Relaxed structures: HfTiGe2O8

The amount of S in HfTiGe2O8 was varied, by putting it in place of one O atom (site 1 of 8) in cells of 24 and 12 atoms. In each cell the atoms and the lattice relaxed.

HfTiGe2O8 (Pm), relaxed in HISS+SOC (our DFT code):
{"group": "Pm", "cell": {"a": 4.513, "b": 2.974, "c": 9.09, "beta": 90.1}, "sites": [["Ge", "1a", 0.4977, 0, 0.2451], ["Ge", "1b", 0.9985, 0.5, 0.014], ["Hf", "1a", 0.4995, 0, 0.7552], ["O", "1a", 0.183, 0, 0.9208], ["O", "1a", 0.2045, 0, 0.3896], ["O", "1a", 0.8049, 0, 0.1067], ["O", "1a", 0.8123, 0, 0.5819], ["O", "1b", 0.2896, 0.5, 0.6478], ["O", "1b", 0.3074, 0.5, 0.1517], ["O", "1b", 0.6856, 0.5, 0.3385], ["O", "1b", 0.7186, 0.5, 0.8633], ["Ti", "1b", 0.9983, 0.5, 0.4855]]}

HfTiGe2O8 (Pm), relaxed in rev-vdW-DF2 (CP2K):
{"group": "Pm", "cell": {"a": 4.579, "b": 3.025, "c": 9.195, "beta": 90.13}, "sites": [["Ge", "1a", 0.4971, 0, 0.2463], ["Ge", "1b", 0.9979, 0.5, 0.0104], ["Hf", "1a", 0.4979, 0, 0.7534], ["O", "1a", 0.1861, 0, 0.9162], ["O", "1a", 0.2022, 0, 0.3934], ["O", "1a", 0.8081, 0, 0.1057], ["O", "1a", 0.8105, 0, 0.5846], ["O", "1b", 0.2928, 0.5, 0.6505], ["O", "1b", 0.3103, 0.5, 0.1507], ["O", "1b", 0.6885, 0.5, 0.3414], ["O", "1b", 0.7123, 0.5, 0.8582], ["Ti", "1b", 0.9964, 0.5, 0.4891]]}

S substituting for O (site 1 of 8) in HfTiGe2O8 (Pm), 6.25% S, relaxed in HSE06 (our DFT code):
24
Lattice="-4.6747 3.0252 -0.0557 4.6747 3.0252 0.0557 -0.1117 3.0252 -9.2641" pbc="T T T"
Ge -0.104 4.538 -9.179
Ge -0.158 7.563 -9.215
O -1.014 6.043 -8.334
O 3.661 6.058 -8.279
O 1.299 4.538 -7.919
O 1.343 7.563 -7.935
Ge -2.496 5.989 -7.138
Ge 2.179 6.112 -7.083
O -1.621 4.538 -6.16
O 0.754 2.934 -5.718
S 2.898 4.538 -5.73
O 0.754 6.142 -5.718
Ti -0.204 4.538 -4.771
Ti -4.407 4.538 -4.737
O -0.819 3.121 -3.782
O -0.819 5.955 -3.782
O -3.247 4.538 -3.235
O 1.452 4.538 -3.186
Hf -2.309 3.002 -2.269
Hf 2.366 3.049 -2.213
O -1.292 1.513 -1.287
O -1.35 4.538 -1.255
O -3.833 3.011 -0.811
O 0.841 3.04 -0.755

S substituting for O (site 1 of 8) in HfTiGe2O8 (Pm), 6.25% S, relaxed in PBEsol (our DFT code):
24
Lattice="-4.6746 3.0308 -0.0541 4.6746 3.0308 0.0541 -0.1084 3.0308 -9.2748" pbc="T T T"
Ge -0.094 4.546 -9.195
Ge -0.148 7.577 -9.23
O -0.987 6.06 -8.325
O 3.687 6.063 -8.271
O 1.372 7.577 -7.965
O 1.325 4.546 -7.942
Ge -2.488 6.004 -7.141
Ge 2.187 6.119 -7.087
O -1.609 4.546 -6.148
O 0.728 2.928 -5.744
S 2.848 4.546 -5.675
O 0.728 6.164 -5.744
Ti -0.183 4.546 -4.78
Ti -4.423 4.546 -4.73
O -0.824 3.121 -3.783
O -0.824 5.972 -3.783
O -3.25 4.546 -3.232
O 1.444 4.546 -3.195
Hf -2.308 3.008 -2.278
Hf 2.367 3.054 -2.224
O -1.301 1.515 -1.288
O -1.355 4.546 -1.263
O -3.826 3.017 -0.827
O 0.849 3.044 -0.773

S substituting for O (site 1 of 8) in HfTiGe2O8 (Pm), 6.25% S, relaxed in r2SCAN (our DFT code):
24
Lattice="-4.678 3.0309 -0.0578 4.678 3.0309 0.0578 -0.1158 3.0309 -9.2726" pbc="T T T"
Ge -0.108 4.546 -9.189
Ge -0.162 7.577 -9.224
O -1.014 6.055 -8.335
O 3.664 6.069 -8.277
O 1.345 7.577 -7.952
O 1.301 4.546 -7.935
Ge -2.503 6.001 -7.147
Ge 2.175 6.122 -7.089
O -1.628 4.546 -6.162
O 0.746 2.939 -5.737
S 2.892 4.546 -5.728
O 0.746 6.153 -5.737
Ti -0.198 4.546 -4.777
Ti -4.418 4.546 -4.736
O -0.82 3.121 -3.776
O -0.82 5.972 -3.776
O -3.246 4.546 -3.235
O 1.451 4.546 -3.188
Hf -2.311 3.007 -2.27
Hf 2.367 3.055 -2.212
O -1.296 1.515 -1.283
O -1.352 4.546 -1.253
O -3.836 3.017 -0.819
O 0.842 3.045 -0.762

S substituting for O (site 1 of 8) in HfTiGe2O8 (Pm), 6.25% S, relaxed in r2SCAN+rVV10 (our DFT code):
24
Lattice="-4.6613 3.0289 -0.0562 4.6613 3.0289 0.0562 -0.1126 3.0289 -9.2391" pbc="T T T"
Ge -0.102 4.543 -9.155
Ge -0.155 7.572 -9.188
O -1.003 6.052 -8.299
O 3.658 6.064 -8.243
O 1.305 4.543 -7.911
O 1.347 7.572 -7.932
Ge -2.489 5.996 -7.118
Ge 2.172 6.12 -7.062
O -1.62 4.543 -6.132
O 0.733 2.935 -5.728
S 2.866 4.543 -5.69
O 0.733 6.151 -5.728
Ti -0.175 4.543 -4.753
Ti -4.406 4.543 -4.718
O -0.813 3.115 -3.757
O -0.813 5.971 -3.757
O -3.233 4.543 -3.225
O 1.436 4.543 -3.187
Hf -2.301 3.006 -2.264
Hf 2.36 3.052 -2.208
O -1.294 1.514 -1.275
O -1.351 4.543 -1.246
O -3.822 3.015 -0.821
O 0.839 3.043 -0.765

S substituting for O (site 1 of 8) in HfTiGe2O8 (Pm), 6.25% S, relaxed in HISS+SOC (our DFT code):
24
Lattice="-4.64 3.0125 -0.0545 4.64 3.0125 0.0545 -0.1093 3.0125 -9.2078" pbc="T T T"
Ge -0.155 7.531 -9.152
Ge -0.102 4.519 -9.118
O -1.017 6.015 -8.292
O 3.623 6.035 -8.237
O 1.284 4.519 -7.869
O 1.318 7.531 -7.88
Ge -2.476 5.958 -7.092
Ge 2.164 6.092 -7.037
O -1.613 4.519 -6.128
O 0.753 2.927 -5.681
S 2.894 4.519 -5.723
O 0.753 6.11 -5.681
Ti -4.381 4.519 -4.702
Ti -0.169 4.519 -4.73
O -0.809 3.102 -3.757
O -0.809 5.936 -3.757
O -3.221 4.519 -3.215
O 1.431 4.519 -3.186
Hf -2.289 2.99 -2.253
Hf 2.351 3.035 -2.199
O -1.278 1.506 -1.276
O -1.339 4.519 -1.243
O -3.807 2.996 -0.801
O 0.833 3.029 -0.747

S substituting for O (site 1 of 8) in HfTiGe2O8 (Pm), 6.25% S, relaxed in rev-vdW-DF2 (CP2K):
24
Lattice="-4.7096 3.0628 -0.0415 4.7096 3.0628 0.0415 -0.084 3.0628 -9.3064" pbc="T T T"
Ge -0.126 7.657 -9.29
Ge -0.066 4.594 -9.249
O -0.954 6.127 -8.357
O 3.756 6.124 -8.315
O 1.365 4.594 -7.985
O 1.424 7.657 -8.003
Ge -2.467 6.07 -7.158
Ge 2.243 6.181 -7.116
O -1.593 4.594 -6.146
O 0.74 2.962 -5.74
S 2.876 4.594 -5.684
O 0.74 6.227 -5.74
Ti -4.435 4.594 -4.733
Ti -0.173 4.594 -4.749
O -0.829 3.153 -3.767
O -0.829 6.036 -3.767
O -3.251 4.594 -3.225
O 1.468 4.594 -3.197
Hf -2.326 3.039 -2.29
Hf 2.384 3.086 -2.248
O -1.344 1.531 -1.308
O -1.4 4.594 -1.284
O -3.857 3.048 -0.858
O 0.853 3.078 -0.816

S substituting for O (site 1 of 8) in HfTiGe2O8 (Pm), 12.5% S, relaxed in HSE06 (our DFT code) (doubtful: the cells may differ in a second way, such as a distortion that only some of them made, so their differences needn't come from the stated change):
12
Lattice="0 -3.0722 0 -4.6191 0 -0.195 -0.3909 0 -9.4401" pbc="T T T"
Ge -0.444 -1.536 -9.417
O -1.361 0 -8.571
O -3.684 -1.536 -8.297
Ge -2.872 0 -7.434
O -4.261 0 -6.111
S -2.041 -1.536 -5.977
Ti -4.384 -1.536 -4.902
O -0.684 0 -3.769
O -3.164 -1.536 -3.368
Hf -2.212 0 -2.385
O -1.337 -1.536 -1.331
O -3.813 0 -0.967

S substituting for O (site 1 of 8) in HfTiGe2O8 (Pm), 12.5% S, relaxed in PBEsol (our DFT code) (doubtful: the cells may differ in a second way, such as a distortion that only some of them made, so their differences needn't come from the stated change):
12
Lattice="0 -3.0747 0 -4.6232 0 -0.1891 -0.3788 0 -9.4529" pbc="T T T"
Ge -0.425 -1.537 -9.435
O -1.325 0 -8.565
O -3.649 -1.537 -8.317
Ge -2.853 0 -7.435
O -4.271 0 -6.123
S -2.039 -1.537 -5.95
Ti -4.395 -1.537 -4.902
O -0.697 0 -3.778
O -3.176 -1.537 -3.364
Hf -2.217 0 -2.393
O -1.346 -1.537 -1.337
O -3.809 0 -0.981

S substituting for O (site 1 of 8) in HfTiGe2O8 (Pm), 12.5% S, relaxed in r2SCAN (our DFT code) (doubtful: the cells may differ in a second way, such as a distortion that only some of them made, so their differences needn't come from the stated change):
12
Lattice="0 -3.0788 0 -4.6273 0 -0.1944 -0.39 0 -9.4502" pbc="T T T"
Ge -0.441 -1.539 -9.429
O -1.357 0 -8.575
O -3.682 -1.539 -8.315
Ge -2.874 0 -7.444
O -4.273 0 -6.13
S -2.041 -1.539 -5.982
Ti -4.395 -1.539 -4.904
O -0.691 0 -3.768
O -3.171 -1.539 -3.361
Hf -2.218 0 -2.383
O -1.339 -1.539 -1.329
O -3.818 0 -0.972

S substituting for O (site 1 of 8) in HfTiGe2O8 (Pm), 12.5% S, relaxed in r2SCAN+rVV10 (our DFT code) (doubtful: the cells may differ in a second way, such as a distortion that only some of them made, so their differences needn't come from the stated change):
12
Lattice="0 -3.0751 0 -4.613 0 -0.1927 -0.3865 0 -9.4237" pbc="T T T"
Ge -0.435 -1.538 -9.401
O -1.344 0 -8.545
O -3.66 -1.538 -8.295
Ge -2.861 0 -7.422
O -4.265 0 -6.123
S -2.034 -1.538 -5.954
Ti -4.384 -1.538 -4.893
O -0.687 0 -3.758
O -3.166 -1.538 -3.35
Hf -2.212 0 -2.376
O -1.336 -1.538 -1.322
O -3.804 0 -0.971

S substituting for O (site 1 of 8) in HfTiGe2O8 (Pm), 12.5% S, relaxed in HISS+SOC (our DFT code) (doubtful: the cells may differ in a second way, such as a distortion that only some of them made, so their differences needn't come from the stated change):
12
Lattice="0 -3.0594 0 -4.5888 0 -0.1925 -0.3856 0 -9.3877" pbc="T T T"
Ge -0.437 -1.53 -9.359
O -1.354 0 -8.524
O -3.661 -1.53 -8.247
Ge -2.85 0 -7.393
O -4.228 0 -6.084
S -2.024 -1.53 -5.951
Ti -4.357 -1.53 -4.881
O -0.678 0 -3.753
O -3.144 -1.53 -3.349
Hf -2.198 0 -2.366
O -1.321 -1.53 -1.315
O -3.788 0 -0.952

S substituting for O (site 1 of 8) in HfTiGe2O8 (Pm), 12.5% S, relaxed in rev-vdW-DF2 (CP2K) (doubtful: the cells may differ in a second way, such as a distortion that only some of them made, so their differences needn't come from the stated change):
12
Lattice="0 -3.1077 0 -4.654 0 -0.1828 -0.3668 0 -9.4923" pbc="T T T"
O -1.312 0 -8.612
O -3.658 -1.554 -8.348
Ge -2.847 0 -7.457
O -4.294 0 -6.112
S -2.043 -1.554 -5.965
Ti -4.419 -1.554 -4.894
O -0.706 0 -3.768
O -3.178 -1.554 -3.362
Hf -2.23 0 -2.404
O -1.38 -1.554 -1.364
O -3.83 0 -1.013
Ge -0.044 -1.554 -0.005
